Relaxed structures from a DFT study of In on W's site in WSe2 (P63/mmc)

They can include metastable forms and reference structures, such as a clean host or a free molecule. Learned potentials proposed many of the starting structures, and made any amorphous part.

A periodic cell (InSe36W17, charge -1), relaxed in r2SCAN+rVV10:
54
Lattice="9.9001 0 0 4.95 8.5737 0 0 0 13.1509" pbc="T T T"
Se 8.292 6.681 1.542
Se 1.773 0.845 1.588
Se 4.934 0.947 1.605
Se 8.129 0.874 1.611
Se 3.309 3.827 1.632
Se 6.618 3.815 1.632
Se 9.875 3.958 1.592
Se 4.956 6.707 1.642
Se 11.525 6.66 1.573
W 3.364 1.922 3.283
W 6.502 1.902 3.284
In 9.955 1.94 3.285
W 4.971 4.786 3.284
W 11.584 4.845 3.285
W 8.215 4.909 3.284
W 6.732 7.513 3.284
W 13.102 7.528 3.284
W 9.889 7.593 3.284
Se 3.309 3.826 4.936
Se 6.618 3.814 4.937
Se 4.957 6.707 4.927
Se 1.774 0.843 4.98
Se 4.934 0.946 4.963
Se 8.129 0.873 4.957
Se 9.876 3.959 4.978
Se 8.292 6.682 5.026
Se 11.526 6.659 4.995
Se 3.298 1.906 8.196
Se 6.598 1.904 8.195
Se 9.898 1.903 8.193
Se 4.948 4.762 8.194
Se 8.247 4.761 8.197
Se 11.548 4.76 8.195
Se 6.597 7.62 8.198
Se 9.899 7.623 8.2
Se 13.198 7.62 8.196
W 1.653 0.956 9.86
W 4.952 0.96 9.861
W 8.252 0.956 9.86
W 3.302 3.813 9.86
W 6.601 3.813 9.86
W 9.903 3.813 9.859
W 4.952 6.67 9.86
W 8.251 6.67 9.86
W 11.555 6.669 9.859
Se 3.297 1.905 11.525
Se 6.599 1.903 11.525
Se 9.898 1.904 11.526
Se 4.948 4.761 11.525
Se 8.247 4.76 11.521
Se 11.549 4.76 11.523
Se 6.598 7.619 11.522
Se 9.901 7.62 11.52
Se 13.198 7.62 11.524

A periodic cell (InSe36W17, charge -1, atomic moments summing to 1.7 μB), relaxed in r2SCAN+rVV10:
54
Lattice="9.9001 0 0 4.95 8.5737 0 0 0 13.1509" pbc="T T T"
Se 1.775 0.862 1.586
Se 4.964 0.933 1.558
Se 8.153 0.895 1.609
Se 6.61 3.81 1.64
Se 9.885 3.977 1.582
Se 4.953 6.671 1.636
Se 8.278 6.692 1.565
Se 11.538 6.699 1.561
Se 3.268 3.794 1.659
W 3.42 1.838 3.285
W 6.487 1.878 3.284
In 9.947 1.945 3.284
W 4.947 4.761 3.284
W 8.214 4.889 3.284
W 11.552 4.903 3.284
W 6.679 7.526 3.284
W 13.129 7.533 3.285
W 9.909 7.631 3.284
Se 3.268 3.794 4.91
Se 6.61 3.81 4.928
Se 4.953 6.671 4.934
Se 1.775 0.861 4.982
Se 4.966 0.931 5.011
Se 8.154 0.894 4.96
Se 9.885 3.976 4.987
Se 8.279 6.691 5.004
Se 11.538 6.697 5.008
Se 3.298 1.904 8.196
Se 6.6 1.904 8.196
Se 9.899 1.905 8.193
Se 4.947 4.761 8.193
Se 8.246 4.761 8.197
Se 11.549 4.761 8.195
Se 6.596 7.619 8.197
Se 9.899 7.622 8.2
Se 13.2 7.622 8.195
W 1.653 0.955 9.86
W 4.953 0.959 9.86
W 8.254 0.956 9.86
W 3.302 3.813 9.859
W 6.6 3.813 9.86
W 9.903 3.814 9.859
W 4.951 6.669 9.859
W 8.25 6.67 9.859
W 11.556 6.67 9.859
Se 3.297 1.904 11.524
Se 6.601 1.904 11.525
Se 9.899 1.904 11.526
Se 4.947 4.76 11.526
Se 8.246 4.76 11.521
Se 11.549 4.761 11.523
Se 6.596 7.619 11.522
Se 9.9 7.619 11.519
Se 13.2 7.62 11.523

A periodic cell (InSe36W17, charge +1), relaxed in r2SCAN+rVV10:
54
Lattice="9.9001 0 0 4.95 8.5737 0 0 0 13.1509" pbc="T T T"
Se 8.297 6.698 1.521
Se 1.805 0.833 1.591
Se 4.975 0.933 1.565
Se 8.173 0.903 1.614
Se 6.624 3.809 1.642
Se 9.88 4.013 1.591
Se 4.96 6.681 1.637
Se 11.546 6.708 1.561
Se 3.26 3.788 1.666
W 3.432 1.825 3.29
W 6.505 1.877 3.285
In 9.984 1.962 3.287
W 4.958 4.767 3.287
W 8.188 4.944 3.29
W 11.552 4.926 3.286
W 6.716 7.476 3.285
W 13.137 7.542 3.289
W 9.911 7.63 3.287
Se 3.261 3.789 4.91
Se 6.624 3.808 4.933
Se 4.961 6.682 4.937
Se 1.805 0.834 4.983
Se 4.98 0.933 5.011
Se 8.174 0.903 4.96
Se 9.879 4.015 4.986
Se 11.545 6.706 5.013
Se 8.296 6.7 5.054
Se 3.311 1.911 8.201
Se 6.611 1.911 8.201
Se 9.912 1.911 8.197
Se 4.958 4.767 8.198
Se 8.258 4.768 8.203
Se 11.562 4.768 8.2
Se 6.608 7.626 8.206
Se 9.912 7.631 8.207
Se 13.212 7.628 8.201
W 1.665 0.964 9.863
W 4.965 0.968 9.863
W 8.268 0.965 9.862
W 3.316 3.821 9.862
W 6.611 3.82 9.862
W 9.916 3.821 9.86
W 4.963 6.675 9.862
W 8.264 6.678 9.862
W 11.569 6.677 9.862
Se 3.311 1.912 11.524
Se 6.612 1.911 11.524
Se 9.911 1.913 11.527
Se 4.958 4.766 11.526
Se 8.259 4.767 11.519
Se 11.561 4.769 11.523
Se 6.608 7.625 11.521
Se 9.915 7.627 11.518
Se 13.211 7.627 11.523

A periodic cell (InSe36W17, atomic moments summing to 0.8 μB), relaxed in r2SCAN+rVV10:
54
Lattice="9.9001 0 0 4.95 8.5737 0 0 0 13.1509" pbc="T T T"
Se 8.287 6.692 1.524
Se 1.783 0.836 1.586
Se 4.95 0.936 1.579
Se 8.152 0.892 1.616
Se 6.618 3.804 1.638
Se 9.867 3.989 1.587
Se 4.952 6.688 1.635
Se 11.531 6.684 1.575
Se 3.282 3.804 1.652
W 3.396 1.858 3.284
W 6.498 1.879 3.284
In 9.975 1.956 3.286
W 4.965 4.775 3.284
W 8.19 4.938 3.286
W 11.555 4.879 3.285
W 6.716 7.481 3.283
W 13.126 7.54 3.284
W 9.886 7.615 3.284
Se 3.282 3.803 4.917
Se 6.618 3.803 4.931
Se 4.952 6.688 4.934
Se 1.783 0.835 4.982
Se 4.951 0.934 4.99
Se 8.152 0.891 4.953
Se 9.867 3.99 4.985
Se 8.286 6.693 5.045
Se 11.531 6.684 4.994
Se 3.298 1.905 8.197
Se 6.598 1.904 8.197
Se 9.899 1.904 8.194
Se 4.946 4.761 8.195
Se 8.246 4.76 8.199
Se 11.549 4.761 8.196
Se 6.595 7.619 8.201
Se 9.899 7.623 8.202
Se 13.198 7.62 8.197
W 1.652 0.956 9.86
W 4.952 0.96 9.86
W 8.253 0.956 9.859
W 3.302 3.813 9.859
W 6.6 3.813 9.86
W 9.903 3.813 9.858
W 4.951 6.669 9.859
W 8.251 6.67 9.859
W 11.556 6.669 9.859
Se 3.297 1.905 11.523
Se 6.599 1.903 11.522
Se 9.898 1.904 11.525
Se 4.947 4.76 11.524
Se 8.246 4.76 11.518
Se 11.549 4.761 11.521
Se 6.596 7.618 11.52
Se 9.901 7.619 11.517
Se 13.198 7.62 11.521

A periodic cell (InSe36W17, atomic moments summing to 2.5 μB), relaxed in r2SCAN+rVV10:
54
Lattice="9.9001 0 0 4.95 8.5737 0 0 0 13.1509" pbc="T T T"
Se 1.767 0.859 1.569
Se 4.966 0.943 1.586
Se 8.165 0.897 1.589
Se 3.278 3.801 1.644
Se 6.607 3.81 1.637
Se 9.877 3.968 1.569
Se 4.953 6.671 1.633
Se 8.273 6.687 1.578
Se 11.543 6.689 1.583
W 3.377 1.856 3.283
W 6.519 1.88 3.288
In 9.947 1.942 3.285
W 4.945 4.759 3.285
W 8.231 4.865 3.285
W 11.545 4.859 3.286
W 6.673 7.552 3.284
W 9.91 7.629 3.285
W 13.138 7.56 3.281
Se 3.278 3.8 4.924
Se 6.607 3.812 4.935
Se 4.951 6.672 4.934
Se 1.763 0.857 4.998
Se 4.959 0.942 4.984
Se 8.162 0.901 4.982
Se 9.88 3.971 5.003
Se 8.274 6.686 4.991
Se 11.547 6.693 4.985
Se 3.299 1.904 8.198
Se 6.599 1.903 8.197
Se 9.899 1.904 8.195
Se 4.947 4.761 8.196
Se 8.247 4.762 8.198
Se 11.549 4.761 8.197
Se 6.596 7.619 8.199
Se 9.898 7.621 8.201
Se 13.2 7.621 8.197
W 1.653 0.956 9.86
W 4.953 0.958 9.86
W 8.254 0.956 9.859
W 3.303 3.813 9.859
W 6.601 3.813 9.858
W 9.903 3.814 9.859
W 4.952 6.67 9.86
W 8.251 6.671 9.859
W 11.555 6.671 9.859
Se 3.298 1.904 11.522
Se 6.6 1.904 11.522
Se 9.899 1.905 11.523
Se 4.947 4.76 11.523
Se 8.246 4.761 11.519
Se 11.549 4.762 11.52
Se 6.597 7.619 11.52
Se 9.899 7.619 11.518
Se 13.198 7.62 11.521

A periodic cell (InSe36W17, charge -3), relaxed in r2SCAN+rVV10:
54
Lattice="9.9001 0 0 4.95 8.5737 0 0 0 13.1509" pbc="T T T"
Se 1.76 0.876 1.589
Se 4.966 0.938 1.554
Se 8.152 0.896 1.595
Se 3.276 3.799 1.649
Se 6.603 3.819 1.63
Se 9.891 3.962 1.58
Se 4.958 6.663 1.634
Se 8.272 6.689 1.587
Se 11.545 6.7 1.562
W 3.417 1.851 3.284
W 6.48 1.892 3.281
In 9.925 1.933 3.284
W 4.947 4.76 3.284
W 8.226 4.862 3.281
W 11.558 4.891 3.283
W 6.665 7.546 3.288
W 13.136 7.523 3.287
W 9.913 7.634 3.284
Se 3.275 3.8 4.919
Se 6.607 3.819 4.931
Se 4.957 6.66 4.942
Se 1.765 0.873 4.984
Se 4.969 0.938 5.013
Se 8.154 0.892 4.973
Se 9.891 3.956 4.983
Se 8.274 6.687 4.981
Se 11.543 6.697 5.008
Se 3.299 1.904 8.191
Se 6.602 1.902 8.191
Se 9.9 1.907 8.191
Se 4.949 4.761 8.185
Se 8.246 4.761 8.193
Se 11.55 4.761 8.191
Se 6.595 7.617 8.192
Se 9.9 7.621 8.195
Se 13.2 7.623 8.188
W 1.655 0.953 9.858
W 4.953 0.96 9.861
W 8.253 0.956 9.86
W 3.304 3.813 9.86
W 6.599 3.81 9.86
W 9.902 3.818 9.862
W 4.949 6.669 9.86
W 8.249 6.67 9.86
W 11.557 6.67 9.859
Se 3.298 1.904 11.53
Se 6.602 1.903 11.533
Se 9.901 1.905 11.528
Se 4.949 4.762 11.534
Se 8.244 4.761 11.527
Se 11.55 4.763 11.528
Se 6.596 7.62 11.528
Se 9.901 7.621 11.525
Se 13.199 7.624 11.528

A periodic cell (InSe36W17, charge -2, atomic moments summing to 0.8 μB), relaxed in r2SCAN+rVV10:
54
Lattice="9.9001 0 0 4.95 8.5737 0 0 0 13.1509" pbc="T T T"
Se 1.764 0.853 1.58
Se 4.945 0.94 1.586
Se 8.15 0.895 1.622
Se 3.285 3.81 1.642
Se 6.598 3.816 1.634
Se 9.869 3.959 1.578
Se 4.948 6.685 1.644
Se 8.275 6.68 1.565
Se 11.528 6.674 1.575
W 3.379 1.886 3.287
W 6.489 1.898 3.286
In 9.975 1.957 3.29
W 4.949 4.769 3.287
W 8.204 4.881 3.286
W 11.561 4.855 3.286
W 6.696 7.528 3.288
W 13.11 7.533 3.289
W 9.89 7.606 3.287
Se 3.284 3.81 4.932
Se 6.6 3.815 4.938
Se 4.949 6.683 4.934
Se 1.768 0.85 4.996
Se 4.945 0.939 4.988
Se 8.149 0.892 4.955
Se 9.869 3.958 4.996
Se 8.276 6.678 5.008
Se 11.527 6.672 4.999
Se 3.298 1.905 8.192
Se 6.6 1.904 8.191
Se 9.899 1.905 8.19
Se 4.947 4.762 8.189
Se 8.247 4.761 8.193
Se 11.548 4.761 8.191
Se 6.596 7.619 8.193
Se 9.899 7.623 8.196
Se 13.199 7.622 8.19
W 1.653 0.955 9.857
W 4.952 0.96 9.859
W 8.253 0.956 9.857
W 3.302 3.813 9.858
W 6.6 3.812 9.858
W 9.902 3.815 9.858
W 4.951 6.67 9.858
W 8.249 6.67 9.858
W 11.556 6.669 9.857
Se 3.297 1.904 11.525
Se 6.601 1.903 11.526
Se 9.899 1.904 11.525
Se 4.947 4.761 11.527
Se 8.245 4.76 11.522
Se 11.549 4.761 11.524
Se 6.597 7.62 11.523
Se 9.9 7.62 11.52
Se 13.198 7.622 11.524

A periodic cell (InSe76W37, charge -1, atomic moments summing to 1.7 μB), relaxed in r2SCAN+rVV10:
114
Lattice="-11.5501 -8.5737 0 -13.2001 5.7158 0 -6.6001 0 -13.1509" pbc="T T T"
Se -16.353 -7.712 -11.552
Se -18.152 -4.585 -11.553
Se -26.33 -1.945 -11.559
Se -16.501 -1.826 -11.563
Se -16.461 3.771 -11.552
Se -24.737 -4.779 -11.528
Se -21.445 -4.777 -11.514
Se -14.895 -4.79 -11.492
Se -9.968 -1.957 -11.545
Se -23.086 -1.913 -11.53
Se -13.232 -1.929 -11.529
Se -19.817 -1.842 -11.548
Se -24.779 0.928 -11.533
Se -11.618 0.922 -11.548
Se -8.398 0.863 -11.544
Se -21.476 0.964 -11.532
Se -18.169 0.976 -11.527
Se -14.86 0.952 -11.534
Se -19.817 3.818 -11.514
In -18.151 -6.667 -9.863
W -14.714 -6.743 -9.863
W -26.383 -3.829 -9.863
W -23.094 -3.819 -9.863
W -13.22 -3.83 -9.863
W -19.858 -3.695 -9.863
W -16.498 -3.655 -9.863
W -24.737 -0.976 -9.863
W -11.591 -0.974 -9.863
W -8.344 -1.046 -9.863
W -21.454 -0.928 -9.863
W -18.153 -0.925 -9.863
W -14.866 -0.941 -9.863
W -23.145 1.883 -9.863
W -19.827 1.914 -9.863
W -16.495 1.903 -9.863
W -13.221 1.888 -9.863
W -10.023 1.873 -9.863
W -18.086 4.652 -9.863
Se -16.352 -7.712 -8.173
Se -21.445 -4.777 -8.212
Se -14.895 -4.79 -8.233
Se -11.579 -4.788 -8.194
Se -18.153 -4.584 -8.173
Se -9.968 -1.957 -8.182
Se -26.33 -1.945 -8.167
Se -23.086 -1.913 -8.197
Se -13.231 -1.929 -8.197
Se -19.818 -1.842 -8.178
Se -16.502 -1.826 -8.163
Se -11.617 0.922 -8.178
Se -8.398 0.863 -8.182
Se -21.476 0.964 -8.194
Se -18.169 0.976 -8.2
Se -14.86 0.952 -8.192
Se -19.817 3.818 -8.212
Se -16.461 3.771 -8.174
Se -13.187 3.795 -8.198
Se -18.148 -6.668 -4.962
Se -14.845 -6.668 -4.953
Se -23.1 -3.808 -4.95
Se -19.802 -3.808 -4.955
Se -16.497 -3.809 -4.956
Se -13.198 -3.812 -4.951
Se -18.15 -0.952 -4.952
Se -14.847 -0.952 -4.951
Se -11.549 -0.953 -4.953
Se -8.249 -0.954 -4.956
Se -4.949 -0.954 -4.954
Se -19.8 1.905 -4.953
Se -16.5 1.906 -4.951
Se -13.2 1.908 -4.952
Se -9.901 1.907 -4.956
Se -11.548 -6.667 -4.945
Se -9.901 -3.812 -4.949
Se -21.452 -0.952 -4.949
Se -14.849 4.766 -4.949
W -13.199 -7.62 -3.282
W -21.45 -4.762 -3.288
W -18.149 -4.762 -3.294
W -14.849 -4.762 -3.287
W -11.55 -4.762 -3.281
W -8.249 -4.763 -3.286
W -23.099 -1.905 -3.281
W -19.8 -1.905 -3.288
W -16.499 -1.905 -3.289
W -13.199 -1.906 -3.287
W -9.898 -1.905 -3.288
W -6.599 -1.905 -3.288
W -18.15 0.953 -3.287
W -14.849 0.954 -3.287
W -11.55 0.954 -3.289
W -8.249 0.954 -3.295
W -4.948 0.953 -3.292
W -16.5 3.811 -3.287
W -13.199 3.811 -3.286
Se -14.853 -6.667 -1.622
Se -11.549 -6.668 -1.613
Se -23.099 -3.812 -1.62
Se -19.798 -3.812 -1.626
Se -16.501 -3.811 -1.625
Se -13.202 -3.809 -1.62
Se -9.897 -3.808 -1.619
Se -6.6 -3.81 -1.622
Se -21.447 -0.951 -1.619
Se -18.148 -0.953 -1.624
Se -14.85 -0.952 -1.624
Se -11.549 -0.951 -1.624
Se -4.95 -0.95 -1.624
Se -8.248 -0.949 -1.627
Se -16.5 1.905 -1.623
Se -13.199 1.905 -1.622
Se -9.898 1.904 -1.627
Se -6.6 1.907 -1.63
Se -14.85 4.762 -1.62

A periodic cell (InSe76W37, charge +1), relaxed in r2SCAN+rVV10:
114
Lattice="-11.5501 -8.5737 0 -13.2001 5.7158 0 -6.6001 0 -13.1509" pbc="T T T"
Se -16.318 -7.719 -11.556
Se -18.141 -4.556 -11.557
Se -26.307 -1.944 -11.563
Se -16.486 -1.807 -11.571
Se -16.448 3.771 -11.554
Se -24.726 -4.774 -11.533
Se -21.433 -4.768 -11.522
Se -14.906 -4.796 -11.487
Se -9.956 -1.954 -11.54
Se -23.078 -1.908 -11.528
Se -13.221 -1.929 -11.534
Se -19.807 -1.834 -11.547
Se -24.774 0.938 -11.535
Se -11.607 0.929 -11.547
Se -8.382 0.872 -11.542
Se -21.466 0.967 -11.537
Se -18.165 0.983 -11.529
Se -14.849 0.956 -11.529
Se -19.802 3.826 -11.52
W -14.693 -6.762 -9.863
In -18.123 -6.651 -9.864
W -26.37 -3.825 -9.863
W -23.083 -3.819 -9.863
W -13.215 -3.825 -9.863
W -19.856 -3.691 -9.863
W -16.508 -3.625 -9.862
W -24.73 -0.962 -9.863
W -11.584 -0.971 -9.863
W -8.33 -1.03 -9.864
W -21.446 -0.924 -9.863
W -18.137 -0.917 -9.863
W -14.851 -0.947 -9.863
W -23.129 1.88 -9.863
W -19.822 1.924 -9.863
W -16.495 1.909 -9.863
W -13.206 1.902 -9.863
W -10.003 1.878 -9.864
W -18.074 4.649 -9.863
Se -16.318 -7.718 -8.17
Se -21.433 -4.768 -8.205
Se -14.905 -4.796 -8.238
Se -11.573 -4.778 -8.191
Se -18.141 -4.557 -8.17
Se -9.956 -1.954 -8.187
Se -26.307 -1.944 -8.163
Se -23.077 -1.908 -8.198
Se -13.22 -1.929 -8.192
Se -19.808 -1.834 -8.179
Se -16.486 -1.807 -8.154
Se -11.606 0.928 -8.18
Se -8.381 0.872 -8.186
Se -21.466 0.967 -8.19
Se -18.165 0.983 -8.197
Se -14.849 0.956 -8.196
Se -19.802 3.827 -8.206
Se -16.448 3.771 -8.171
Se -13.175 3.799 -8.193
Se -18.148 -6.668 -4.96
Se -14.844 -6.669 -4.95
Se -19.802 -3.808 -4.953
Se -16.497 -3.808 -4.953
Se -18.15 -0.952 -4.951
Se -14.848 -0.951 -4.95
Se -11.549 -0.952 -4.951
Se -8.25 -0.954 -4.954
Se -4.949 -0.955 -4.951
Se -19.801 1.906 -4.951
Se -13.2 1.907 -4.95
Se -9.902 1.906 -4.954
Se -11.548 -6.668 -4.942
Se -23.1 -3.808 -4.949
Se -13.199 -3.813 -4.95
Se -9.901 -3.812 -4.948
Se -21.452 -0.952 -4.948
Se -16.5 1.906 -4.95
Se -14.849 4.766 -4.946
W -13.199 -7.62 -3.281
W -21.449 -4.763 -3.289
W -18.149 -4.762 -3.294
W -14.849 -4.763 -3.287
W -11.55 -4.762 -3.281
W -8.25 -4.762 -3.286
W -23.098 -1.905 -3.281
W -19.799 -1.905 -3.288
W -16.498 -1.904 -3.288
W -13.2 -1.905 -3.288
W -9.899 -1.904 -3.288
W -6.6 -1.906 -3.287
W -18.15 0.954 -3.287
W -14.849 0.954 -3.287
W -11.549 0.954 -3.289
W -8.249 0.954 -3.294
W -4.948 0.953 -3.292
W -16.499 3.811 -3.286
W -13.199 3.811 -3.286
Se -14.853 -6.668 -1.623
Se -11.548 -6.667 -1.614
Se -23.098 -3.813 -1.623
Se -19.798 -3.811 -1.628
Se -16.501 -3.811 -1.627
Se -13.202 -3.808 -1.622
Se -9.898 -3.807 -1.622
Se -6.601 -3.811 -1.623
Se -21.445 -0.952 -1.621
Se -18.148 -0.952 -1.626
Se -14.85 -0.952 -1.625
Se -11.549 -0.952 -1.626
Se -4.95 -0.951 -1.625
Se -8.249 -0.949 -1.628
Se -16.5 1.905 -1.624
Se -13.199 1.906 -1.623
Se -9.898 1.904 -1.628
Se -6.599 1.907 -1.632
Se -14.85 4.762 -1.621

A periodic cell (InSe76W37, atomic moments summing to 0.9 μB), relaxed in r2SCAN+rVV10:
114
Lattice="-11.5501 -8.5737 0 -13.2001 5.7158 0 -6.6001 0 -13.1509" pbc="T T T"
Se -16.356 -7.723 -11.557
Se -18.168 -4.59 -11.552
Se -9.981 -1.962 -11.554
Se -26.344 -1.942 -11.553
Se -19.826 -1.835 -11.55
Se -16.508 -1.838 -11.557
Se -11.629 0.919 -11.553
Se -16.457 3.761 -11.556
Se -24.741 -4.777 -11.529
Se -21.448 -4.778 -11.511
Se -14.89 -4.786 -11.505
Se -23.094 -1.911 -11.532
Se -13.237 -1.93 -11.53
Se -24.782 0.927 -11.534
Se -14.865 0.947 -11.534
Se -8.414 0.857 -11.547
Se -21.479 0.967 -11.533
Se -18.174 0.973 -11.529
Se -19.82 3.83 -11.505
In -18.144 -6.668 -9.862
W -14.732 -6.722 -9.863
W -26.39 -3.834 -9.863
W -23.1 -3.815 -9.863
W -13.223 -3.83 -9.863
W -19.853 -3.684 -9.863
W -16.493 -3.678 -9.863
W -8.378 -1.052 -9.863
W -24.742 -0.975 -9.863
W -11.596 -0.976 -9.864
W -21.465 -0.927 -9.863
W -18.163 -0.926 -9.863
W -14.871 -0.945 -9.863
W -23.146 1.883 -9.863
W -19.829 1.912 -9.863
W -16.503 1.897 -9.863
W -13.225 1.89 -9.863
W -10.044 1.866 -9.864
W -18.062 4.66 -9.863
Se -16.355 -7.723 -8.169
Se -21.448 -4.778 -8.216
Se -14.889 -4.786 -8.221
Se -11.582 -4.789 -8.193
Se -18.168 -4.59 -8.174
Se -9.981 -1.962 -8.173
Se -26.344 -1.942 -8.174
Se -23.094 -1.912 -8.194
Se -13.237 -1.93 -8.196
Se -19.827 -1.835 -8.176
Se -16.508 -1.838 -8.169
Se -14.865 0.947 -8.192
Se -11.628 0.918 -8.174
Se -8.415 0.857 -8.18
Se -21.479 0.967 -8.193
Se -18.174 0.973 -8.197
Se -19.82 3.83 -8.221
Se -16.457 3.76 -8.17
Se -13.191 3.797 -8.197
Se -18.148 -6.668 -4.961
Se -14.845 -6.667 -4.952
Se -19.802 -3.808 -4.954
Se -16.497 -3.809 -4.955
Se -18.15 -0.952 -4.951
Se -14.848 -0.952 -4.95
Se -11.549 -0.952 -4.951
Se -8.249 -0.954 -4.955
Se -4.948 -0.954 -4.953
Se -19.8 1.906 -4.952
Se -16.499 1.906 -4.95
Se -13.2 1.907 -4.95
Se -9.901 1.907 -4.955
Se -11.548 -6.667 -4.944
Se -23.099 -3.808 -4.949
Se -13.198 -3.812 -4.95
Se -9.901 -3.812 -4.948
Se -21.452 -0.952 -4.948
Se -14.849 4.766 -4.948
W -13.199 -7.62 -3.282
W -21.45 -4.763 -3.288
W -18.149 -4.762 -3.294
W -14.849 -4.762 -3.288
W -11.549 -4.762 -3.281
W -8.249 -4.762 -3.286
W -23.099 -1.905 -3.281
W -19.8 -1.904 -3.287
W -16.499 -1.905 -3.289
W -13.199 -1.905 -3.287
W -9.898 -1.905 -3.288
W -6.599 -1.905 -3.288
W -18.15 0.953 -3.288
W -14.849 0.954 -3.287
W -11.549 0.954 -3.288
W -8.249 0.953 -3.295
W -4.948 0.954 -3.293
W -16.499 3.811 -3.287
W -13.199 3.811 -3.286
Se -14.853 -6.667 -1.623
Se -11.549 -6.668 -1.614
Se -23.099 -3.813 -1.621
Se -19.798 -3.811 -1.626
Se -16.501 -3.811 -1.626
Se -13.202 -3.809 -1.621
Se -9.897 -3.808 -1.621
Se -6.599 -3.81 -1.623
Se -21.446 -0.951 -1.621
Se -18.148 -0.952 -1.625
Se -14.85 -0.952 -1.625
Se -11.549 -0.951 -1.625
Se -4.95 -0.95 -1.626
Se -8.248 -0.949 -1.627
Se -16.5 1.905 -1.624
Se -13.199 1.906 -1.623
Se -9.897 1.904 -1.627
Se -6.6 1.907 -1.631
Se -14.85 4.762 -1.621

A periodic cell (InSe76W37, charge -3), relaxed in r2SCAN+rVV10:
114
Lattice="-11.5501 -8.5737 0 -13.2001 5.7158 0 -6.6001 0 -13.1509" pbc="T T T"
Se -18.152 -4.593 -11.551
Se -26.339 -1.932 -11.553
Se -9.956 -1.941 -11.551
Se -19.807 -1.834 -11.551
Se -16.496 -1.843 -11.558
Se -11.602 0.928 -11.552
Se -16.448 3.778 -11.554
Se -16.364 -7.701 -11.544
Se -24.727 -4.772 -11.525
Se -21.435 -4.766 -11.509
Se -14.866 -4.774 -11.505
Se -23.077 -1.903 -11.527
Se -13.22 -1.918 -11.526
Se -24.765 0.935 -11.527
Se -8.382 0.874 -11.544
Se -21.463 0.977 -11.528
Se -18.152 0.979 -11.523
Se -14.848 0.953 -11.533
Se -19.801 3.828 -11.507
In -18.144 -6.652 -9.863
W -14.717 -6.695 -9.862
W -26.376 -3.823 -9.863
W -23.082 -3.811 -9.864
W -13.21 -3.822 -9.863
W -19.849 -3.682 -9.864
W -16.453 -3.678 -9.863
W -8.336 -1.057 -9.864
W -24.731 -0.976 -9.863
W -11.576 -0.965 -9.863
W -21.439 -0.915 -9.863
W -18.145 -0.925 -9.864
W -14.866 -0.936 -9.864
W -23.136 1.903 -9.863
W -19.808 1.924 -9.864
W -16.474 1.911 -9.864
W -13.207 1.885 -9.864
W -10.027 1.889 -9.864
W -18.064 4.66 -9.864
Se -16.363 -7.702 -8.182
Se -21.435 -4.766 -8.219
Se -14.865 -4.774 -8.221
Se -11.564 -4.781 -8.199
Se -18.151 -4.593 -8.177
Se -26.338 -1.932 -8.174
Se -23.076 -1.903 -8.201
Se -13.22 -1.918 -8.2
Se -9.956 -1.941 -8.176
Se -19.807 -1.835 -8.176
Se -16.496 -1.843 -8.169
Se -11.601 0.929 -8.175
Se -8.383 0.875 -8.181
Se -21.463 0.977 -8.199
Se -18.152 0.979 -8.205
Se -14.848 0.953 -8.194
Se -19.801 3.828 -8.22
Se -16.448 3.778 -8.172
Se -13.176 3.802 -8.202
Se -18.149 -6.668 -4.964
Se -14.847 -6.668 -4.956
Se -23.101 -3.808 -4.951
Se -19.803 -3.809 -4.957
Se -16.498 -3.81 -4.958
Se -13.198 -3.812 -4.952
Se -18.151 -0.952 -4.953
Se -14.848 -0.953 -4.952
Se -11.55 -0.955 -4.954
Se -8.25 -0.954 -4.959
Se -4.949 -0.953 -4.958
Se -19.801 1.905 -4.954
Se -16.5 1.906 -4.952
Se -13.2 1.908 -4.953
Se -9.9 1.908 -4.959
Se -14.849 4.765 -4.951
Se -11.549 -6.668 -4.945
Se -9.901 -3.812 -4.949
Se -21.452 -0.953 -4.949
W -13.201 -7.62 -3.282
W -21.451 -4.762 -3.287
W -18.149 -4.761 -3.295
W -14.85 -4.763 -3.288
W -11.55 -4.762 -3.281
W -8.249 -4.764 -3.286
W -23.099 -1.905 -3.28
W -19.801 -1.905 -3.287
W -16.5 -1.907 -3.29
W -13.199 -1.907 -3.286
W -9.899 -1.905 -3.288
W -6.599 -1.905 -3.29
W -18.15 0.954 -3.288
W -14.848 0.954 -3.287
W -11.549 0.953 -3.291
W -8.249 0.952 -3.296
W -4.948 0.953 -3.293
W -16.5 3.812 -3.288
W -13.199 3.812 -3.286
Se -14.852 -6.668 -1.62
Se -11.55 -6.668 -1.612
Se -23.1 -3.811 -1.616
Se -19.798 -3.812 -1.624
Se -16.501 -3.811 -1.623
Se -13.202 -3.81 -1.617
Se -9.898 -3.809 -1.618
Se -6.599 -3.809 -1.621
Se -21.448 -0.952 -1.616
Se -18.148 -0.953 -1.624
Se -14.851 -0.952 -1.624
Se -11.548 -0.951 -1.623
Se -8.248 -0.95 -1.627
Se -4.95 -0.951 -1.624
Se -16.499 1.906 -1.623
Se -13.198 1.905 -1.621
Se -9.898 1.903 -1.627
Se -6.6 1.907 -1.631
Se -14.85 4.763 -1.618
